Crystal record: NaLuZr2O6 (Fm-3m)

NaLuZr2O6 was derived from NaLaHf2O6 (Fm-3m) by replacing Hf by Zr, then replacing La by Lu.

How was it computed?
VASP relaxed the cell in PBE, with PBE PAW potentials (O, Na_pv, Zr_sv, Lu), a 520 eV cutoff, Gaussian smearing of 0.1 eV. A copy was also relaxed with the machine-learned potential MACE-MPA-0.

Computing times, on virtual CPUs of a shared server
Method | k-points | Work | Runs | Total CPU time
PBE (VASP) | 7×7×7 | 6 cells of 10 atoms, relaxed | 33 | 3.9 h
MACE-MPA-0 | n/a | 6 cells of 10 atoms, relaxed, some with phonons and elastic constants | 57 | 0.4 min
This crystal was computed as one of a series. A total includes any relaxation, mostly from another method's geometry, and further runs for band edges, spin states, other properties or references, whose cells and meshes can differ.

A machine-learned potential finds that this structure, once disturbed, distorts and gains at least 396 meV per atom.

What does the calculation predict?
Method | Band gap (eV) | Formation energy (eV/atom) | Volume per atom (Å³) | Bulk modulus (GPa)
PBE | 2.20 | −2.843 | 13.92 | n/a
MACE-MPA-0 | n/a | −2.914 | 14.11 | 167

In PBE the gap is direct; the valence edge is mainly O p; the conduction edge is mainly Lu s.

What is known of its stability?
At 0 K, MACE-MPA-0 finds it unstable, with imaginary vibration at the zone centre (down to 329i cm⁻¹).

Where are the atoms?
The crystal is cubic (Fm-3m). Its primitive cell in fractional coordinates:
a, b, c = 5.818, 5.818, 5.818 Å; α, β, γ = 60°, 60°, 60°
O 0.5 0.5 0
O 0 0 0.5
O 0 0.5 0.5
O 0.5 0 0
O 0.5 0 0.5
O 0 0.5 0
Na 0.5 0.5 0.5
Lu 0 0 0
Zr 0.25 0.25 0.25
Zr 0.75 0.75 0.75

Zr has 6 O at 2.06 Å.